Relaxed structures: W2SSe3

Biaxial strain was applied to W2SSe3 in the (0001) plane. Positive strain is tensile. The atoms and the rest of the lattice relaxed, so that the only stress is the imposed one.

W2SSe3 (P3m1), -1.2% biaxial strain in the (0001) plane, relaxed in rev-vdW-DF2 (VASP):
{"group": "P3m1", "cell": {"a": 3.229, "c": 12.988}, "sites": [["S", "1b", "1/3", "2/3", 0.6237], ["Se", "1b", "1/3", "2/3", 0.8755], ["Se", "1c", "2/3", "1/3", 0.1206], ["Se", "1c", "2/3", "1/3", 0.3848], ["W", "1b", "1/3", "2/3", 0.2526], ["W", "1c", "2/3", "1/3", 0.7427]]}

W2SSe3 (P3m1), -2.4% biaxial strain in the (0001) plane, relaxed in rev-vdW-DF2 (VASP):
{"group": "P3m1", "cell": {"a": 3.19, "c": 13.061}, "sites": [["S", "1b", "1/3", "2/3", 0.6232], ["Se", "1b", "1/3", "2/3", 0.8759], ["Se", "1c", "2/3", "1/3", 0.1202], ["Se", "1c", "2/3", "1/3", 0.3853], ["W", "1b", "1/3", "2/3", 0.2527], ["W", "1c", "2/3", "1/3", 0.7427]]}

W2SSe3 (P3m1), -3.6% biaxial strain in the (0001) plane, relaxed in rev-vdW-DF2 (VASP):
{"group": "P3m1", "cell": {"a": 3.15, "c": 13.134}, "sites": [["S", "1b", "1/3", "2/3", 0.6228], ["Se", "1b", "1/3", "2/3", 0.8764], ["Se", "1c", "2/3", "1/3", 0.1197], ["Se", "1c", "2/3", "1/3", 0.3857], ["W", "1b", "1/3", "2/3", 0.2527], ["W", "1c", "2/3", "1/3", 0.7427]]}

W2SSe3 (P3m1), -3.6% biaxial strain in the (0001) plane, other dimensions held, relaxed in rev-vdW-DF2 (VASP):
{"group": "P3m1", "cell": {"a": 3.15, "c": 12.914}, "sites": [["S", "1b", "1/3", "2/3", 0.6209], ["Se", "1b", "1/3", "2/3", 0.8784], ["Se", "1c", "2/3", "1/3", 0.1177], ["Se", "1c", "2/3", "1/3", 0.3878], ["W", "1b", "1/3", "2/3", 0.2527], ["W", "1c", "2/3", "1/3", 0.7426]]}
